Relaxed structures: Ca6TiO8

One point defect at a time was put into Ca6TiO8: O vacancy (6-fold site); Ca vacancy; Ti-on-Ca antisite. The perfect cell has 30 atoms. Its lattice was held, and the atoms relaxed.

Ca6TiO8 (Fm-3m), relaxed in r2SCAN (VASP):
{"group": "Fm-3m", "cell": {"a": 9.444}, "sites": [["Ca", "24d", 0, 0.25, 0.25], ["O", "8c", 0.25, 0.25, 0.25], ["O", "24e", 0, 0, 0.213], ["Ti", "4a", 0, 0, 0]]}

A neutral O vacancy (6-fold site) in Ca6TiO8 (Fm-3m), 30-atom cell, relaxed in r2SCAN (VASP):
{"group": "P-4m2", "cell": {"a": 6.678, "c": 9.444}, "sites": [["Ca", "2e", 0, 0, 0.2463], ["Ca", "2f", 0.5, 0.5, 0.2487], ["Ca", "4h", 0.2504, 0.2504, 0], ["Ca", "4i", 0.2527, 0.2527, 0.5], ["O", "1a", 0, 0, 0], ["O", "1b", 0.5, 0.5, 0], ["O", "1c", 0.5, 0.5, 0.5], ["O", "2g", 0, 0.5, 0.0362], ["O", "2g", 0, 0.5, 0.4622], ["O", "8l", 0.2132, 0.2874, 0.2495], ["Ti", "2g", 0, 0.5, 0.2499]]}

A neutral O vacancy (6-fold site) in Ca6TiO8 (Fm-3m), 30-atom cell, relaxed in PBEsol (VASP):
{"group": "P-4m2", "cell": {"a": 6.632, "c": 9.38}, "sites": [["Ca", "2e", 0, 0, 0.2461], ["Ca", "2f", 0.5, 0.5, 0.2486], ["Ca", "4h", 0.2504, 0.2504, 0], ["Ca", "4i", 0.2529, 0.2529, 0.5], ["O", "1a", 0, 0, 0], ["O", "1b", 0.5, 0.5, 0], ["O", "1c", 0.5, 0.5, 0.5], ["O", "2g", 0, 0.5, 0.0356], ["O", "2g", 0, 0.5, 0.4629], ["O", "8l", 0.2139, 0.2866, 0.2496], ["Ti", "2g", 0, 0.5, 0.2499]]}

A neutral Ca vacancy in Ca6TiO8 (Fm-3m), 30-atom cell, spin-polarized, relaxed in r2SCAN (VASP):
{"group": "Pmmm", "cell": {"a": 6.678, "b": 6.678, "c": 9.444}, "sites": [["Ca", "8A", 0.2547, 0.2468, 0.2472], ["Ca", "1d", 0.5, 0, 0.5], ["Ca", "1e", 0, 0.5, 0], ["Ca", "1g", 0, 0.5, 0.5], ["O", "2q", 0, 0, 0.2113], ["O", "2r", 0, 0.5, 0.2492], ["O", "2s", 0.5, 0, 0.2624], ["O", "2t", 0.5, 0.5, 0.2855], ["O", "4y", 0.1942, 0.2209, 0], ["O", "4z", 0.2874, 0.2887, 0.5], ["Ti", "1a", 0, 0, 0], ["Ti", "1h", 0.5, 0.5, 0.5]]}

A neutral Ca vacancy in Ca6TiO8 (Fm-3m), 30-atom cell, spin-polarized, relaxed in PBEsol (VASP):
{"group": "Pmmm", "cell": {"a": 6.632, "b": 6.632, "c": 9.38}, "sites": [["Ca", "8A", 0.2552, 0.2462, 0.2446], ["Ca", "1d", 0.5, 0, 0.5], ["Ca", "1e", 0, 0.5, 0], ["Ca", "1g", 0, 0.5, 0.5], ["O", "2q", 0, 0, 0.2133], ["O", "2r", 0, 0.5, 0.2497], ["O", "2s", 0.5, 0, 0.2641], ["O", "2t", 0.5, 0.5, 0.2852], ["O", "4y", 0.1971, 0.2204, 0], ["O", "4z", 0.2868, 0.2885, 0.5], ["Ti", "1a", 0, 0, 0], ["Ti", "1h", 0.5, 0.5, 0.5]]}

A neutral Ti-on-Ca antisite in Ca6TiO8 (Fm-3m), 30-atom cell, spin-polarized, relaxed in r2SCAN (VASP):
{"group": "Pmmm", "cell": {"a": 6.678, "b": 6.678, "c": 9.444}, "sites": [["Ca", "8A", 0.2531, 0.2498, 0.2471], ["Ca", "1d", 0.5, 0, 0.5], ["Ca", "1e", 0, 0.5, 0], ["Ca", "1g", 0, 0.5, 0.5], ["O", "2q", 0, 0, 0.2104], ["O", "2r", 0, 0.5, 0.2463], ["O", "2s", 0.5, 0, 0.2395], ["O", "2t", 0.5, 0.5, 0.2878], ["O", "4y", 0.236, 0.208, 0], ["O", "4z", 0.2876, 0.2857, 0.5], ["Ti", "1a", 0, 0, 0], ["Ti", "1b", 0.5, 0, 0], ["Ti", "1h", 0.5, 0.5, 0.5]]}

A neutral Ti-on-Ca antisite in Ca6TiO8 (Fm-3m), 30-atom cell, spin-polarized, relaxed in PBEsol (VASP):
{"group": "Pmmm", "cell": {"a": 6.632, "b": 6.632, "c": 9.38}, "sites": [["Ca", "8A", 0.253, 0.2498, 0.2469], ["Ca", "1d", 0.5, 0, 0.5], ["Ca", "1e", 0, 0.5, 0], ["Ca", "1g", 0, 0.5, 0.5], ["O", "2q", 0, 0, 0.2116], ["O", "2r", 0, 0.5, 0.2462], ["O", "2s", 0.5, 0, 0.2365], ["O", "2t", 0.5, 0.5, 0.2867], ["O", "4y", 0.2343, 0.2075, 0], ["O", "4z", 0.287, 0.2846, 0.5], ["Ti", "1a", 0, 0, 0], ["Ti", "1b", 0.5, 0, 0], ["Ti", "1h", 0.5, 0.5, 0.5]]}
